Magnetic moments of Mo2Cr21B6 (Fm-3m)

The starting structure is that of Nb2Co21B6 (Fm-3m), with Co replaced by Cr, and Nb replaced by Mo.

VASP relaxed the atoms and the lattice in PBE, with PBE PAW potentials (B, Cr_pv, Mo_pv), a 520 eV cutoff, Gaussian smearing of 0.1 eV and 4×4×4 k-points along the computed cell's own vectors. The spins are collinear and spin–orbit coupling is left out, so no moment has an orbital part. An atom's moment is the part within a sphere round it, so the atoms' moments needn't add up to the cell's. In a test, such moments on V to Ni lay typically 0.2 to 0.4 μB from measured ordered moments.

Computing times, on virtual CPUs of a shared Intel Xeon server
Method | k-points | Work | Runs | Total CPU time
PBE (VASP) | 4×4×4 | 1 cell of 29 atoms, relaxed | 2 | 90 min
A total includes any relaxation, mostly from another method's geometry, and further runs for band edges, spin states, other properties or references, whose cells and meshes can differ.

The PBE formation energy is against the pure elements, each relaxed by the same method, and has no fitted corrections. In a test on known compounds, such values lay typically 0.05 eV per atom from measured enthalpies, and over 0.18 in one case of ten. It doesn't show whether the crystal is stable against other compounds.

Property | Method and value
Net spin moment of the 29-atom cell | PBE gives 1.33 μB
Formation energy | PBE gives −0.145 eV/atom
Volume | PBE gives 10.77 Å³ per atom

In PBE the state given has parallel spins, and no gap or one of under 0.1 eV. Its spins started with sizes of 3 μB on Cr. The crystal was relaxed from a start with parallel spins. No other order was tried, so the true one is left open. The relaxation kept the symmetry of the atoms and their starting spins. Any distortions of under 0.02 Å were then averaged out.

The crystal is cubic, Fm-3m (No. 225), with a = 10.769 Å. These and the sites are of the conventional cell, and the computed one has 29 atoms.

Element | Site | Position | Spin moment in PBE (μB)
B | 24e | 0, 0, 0.2727 | 0.00
Cr | 4a | 0, 0, 0 | 0.80
Cr | 32f | 0.1175, 0.1175, 0.3825 | 0.04
Cr | 48h | 0, 0.1727, 0.1727 | 0.01
Mo | 8c | 1/4, 1/4, 1/4 | 0.00